AgCuZnGeTe4 (I-4)

The starting structure is a calculated one from the Open Quantum Materials Database.

Structure relaxed by r2SCAN in the program VASP. Relaxed separately: PBEsol (GPAW), the machine-learned potential SevenNet-0 and SOGGA (VASP).

Computing times, on virtual CPUs of a shared Intel Xeon server
Method | k-points | One run
r2SCAN (VASP) | 8×8×8 | not given
r2SCAN (GPAW) | 8×8×8 | 6.5 min on 8 CPUs
PBEsol (GPAW) | 8×8×8 | 3.4 min on 4 CPUs
SOGGA (VASP) | 8×8×8 | not given
HSE06 (VASP) | 6×6×6 | not given
SevenNet-0 | n/a | under 1 s on 1 CPU
One run is the wall time to compute the 8-atom cell from scratch, at fixed geometry with those k-points, plus any analysis of its bands, orbitals and charges, which differs between methods. HSE06 (VASP) takes its exact exchange from every second k-point along each axis.

SOGGA is a GGA for solids, which keeps the gradient expansion to second order. The density of states is a broadened average over interpolated bands, and can be 20% or more from the value at the Fermi level itself.

The crystal is tetragonal (I-4). Its primitive cell in JSON:
{"lattice_angstrom": [[3.0643, -3.0643, 6.1423], [-3.0643, 3.0643, 6.1423], [-3.0643, -3.0643, -6.1423]], "species": ["Cu", "Zn", "Ge", "Ag", "Te", "Te", "Te", "Te"], "fractional": [[0.5, 0.5, 0.0], [0.25, 0.75, 0.5], [0.75, 0.25, 0.5], [0.0, 0.0, 0.0], [0.3893, 0.8635, 0.0054], [0.1365, 0.142, 0.5259], [0.858, 0.3839, 0.9946], [0.6161, 0.6107, 0.4741]]}

Property | Method and value
Formation energy (eV/atom) | r2SCAN gives −0.212, PBEsol gives −0.124, SevenNet-0 gives −0.216, SOGGA gives −0.082
Volume per atom (Å³) | r2SCAN gives 28.84, PBEsol gives 28.02, SevenNet-0 gives 29.73, SOGGA gives 27.75
Bulk modulus (GPa) | SevenNet-0 gives 45
Density of states at E_F (states/eV per atom) | r2SCAN gives 0.07, PBEsol gives 0.12, SOGGA gives 0.11

It has no band gap in r2SCAN, and the states at the Fermi level are mainly Te p and Cu d.

At 0 K, SevenNet-0 finds no imaginary vibration in a supercell of 64 atoms.